Crystal record: Zr4Ag3Au5 (I4mm)

Zr4Ag3Au5 was modelled from TiAg2 (P4/nmm) by replacing 62.5% of the Ag by Au in an ordered pattern, then rearranging the Au and Ag atoms into a pattern of space group I4mm, then replacing Ti by Zr.

Method
Structure relaxed by r2SCAN in the program VASP. Relaxed separately: PBEsol (VASP) and the machine-learned potential MACE-MPA-0.

Computing times, on virtual CPUs of a shared Intel Xeon server
Method | k-points | One run
r2SCAN (VASP) | 8×8×8 | 4.2 min on 8 CPUs
PBEsol (VASP) | 8×8×8 | 3.2 min on 4 CPUs
MS0 (VASP) | 8×8×8 | 12 min on 4 CPUs
MACE-MPA-0 | n/a | under 1 s on 1 CPU
One run is the wall time to compute the 12-atom cell from scratch, at fixed geometry with those k-points, plus any analysis of its bands, orbitals and charges, which differs between methods.

The cell's proportions changed by 37% as it relaxed. The density of states is a broadened average over interpolated bands, and can be 20% or more from the value at the Fermi level itself.

Properties
Method | Formation energy (eV/atom) | Volume per atom (Å³) | Bulk modulus (GPa) | Density of states within 0.4 eV of E_F (states/eV per atom)
r2SCAN | −0.334 | 19.19 | n/a | 0.39
PBEsol | −0.316 | 18.55 | n/a | 0.42
MACE-MPA-0 | −0.266 | 19.34 | 109 | n/a

It has no band gap in r2SCAN.

Stability
At 0 K, MACE-MPA-0 finds no imaginary vibration in a supercell of 48 atoms.

Structure
The crystal is tetragonal (I4mm). Its primitive cell in extended XYZ format, in Å:
12
Lattice="-3.5147 3.5125 0 -3.5125 -3.5147 0 3.5136 0.0011 9.3254" pbc="T T T"
Zr -5.27 -0.002 0.969
Zr -1.757 -0.001 0.969
Zr -0.001 1.757 8.388
Zr 0.001 -1.757 8.384
Au -5.27 -0.002 3.947
Au -1.757 -0.001 3.947
Au 1.757 0.001 6.925
Au -1.757 -0.001 6.925
Au -3.513 -1.758 2.397
Ag -0.001 1.757 5.353
Ag 0.001 -1.757 5.385
Ag -3.514 1.756 2.511